Magnetic moments of Ho4Co13B4 (Cmmm)

The starting structure is that of Ho4Ni13C4 (Cmmm), with Ni replaced by Co, and C replaced by B.

Method
VASP relaxed the atoms and the lattice in PBE, with PBE PAW potentials (B, Co, Ho_3), a 520 eV cutoff, Gaussian smearing of 0.1 eV and 3×3×7 k-points along the computed cell's own vectors. The spins are collinear and spin–orbit coupling is left out, so no moment has an orbital part. An atom's moment is the part within a sphere round it, so the atoms' moments needn't add up to the cell's. In a test, such moments on V to Ni lay typically 0.2 to 0.4 μB from measured ordered moments. In a test, a search of spin orders like the one below ended with antiparallel spins for three in four known antiferromagnets, and with parallel ones for seven in eight ferromagnets.

Computing times, on virtual CPUs of a shared Intel Xeon server
Method | k-points | Work | Runs | Total CPU time
PBE (VASP) | 3×3×7 | 1 cell of 21 atoms, relaxed | 4 | 4.6 h
A total includes any relaxation, mostly from another method's geometry, and further runs for band edges, spin states, other properties or references, whose cells and meshes can differ.

A machine-learned potential finds that the relaxed structure, once disturbed, distorts and gains about 16 meV per atom or more. The 4f electrons of Ho are frozen in the core, as in Ho³⁺, so no computed moment includes theirs. By Hund's rules the free ion has 10 μB, from spin and orbit together, and a crystal's field can lower that. The PBE formation energy is against the pure elements, each relaxed by the same method, and has no fitted corrections. In a test on known compounds, such values lay typically 0.05 eV per atom from measured enthalpies, and over 0.18 in one case of ten. It doesn't show whether the crystal is stable against other compounds.

Results
Net spin moment of the 21-atom cell, without the 4f electrons of Ho: PBE gives 11.13 μB
Formation energy: PBE gives −0.155 eV/atom
Volume: PBE gives 13.30 Å³ per atom

In PBE the state given has parallel spins, and no gap or one of under 0.1 eV. Its spins started with sizes of 2.5 μB on Co. The crystal was first relaxed from a start with parallel spins, and two other patterns of signs were then tried at that geometry. The first state is the one given. The nearest other had parallel spins, with a net moment of 0.08 μB for this cell, and lay 54 meV per atom of Co above it. An order that wasn't tried may lie lower. The relaxation kept the symmetry of the atoms and their starting spins. Any distortions of under 0.02 Å were then averaged out.

Structure
The crystal is orthorhombic, Cmmm (No. 65), with a = 11.935 Å, b = 12.220 Å, c = 3.830 Å. These and the sites are of the conventional cell, and the computed one has 21 atoms.

Element | Site | Position | Spin moment in PBE, without the 4f electrons of Ho (μB)
B | 4i | 0, 0.4342, 0 | −0.02
B | 4e | 1/4, 1/4, 0 | −0.07
Co | 2a | 0, 0, 0 | 1.42
Co | 8p | 0.1064, 0.3181, 0 | 0.48
Co | 4f | 1/4, 1/4, 1/2 | 0.89
Co | 8p | 0.1810, 0.1027, 0 | 1.08
Co | 4h | 0.1168, 0, 1/2 | 1.44
Ho | 4h | 0.3504, 0, 1/2 | −0.15
Ho | 4j | 0, 0.1989, 1/2 | −0.21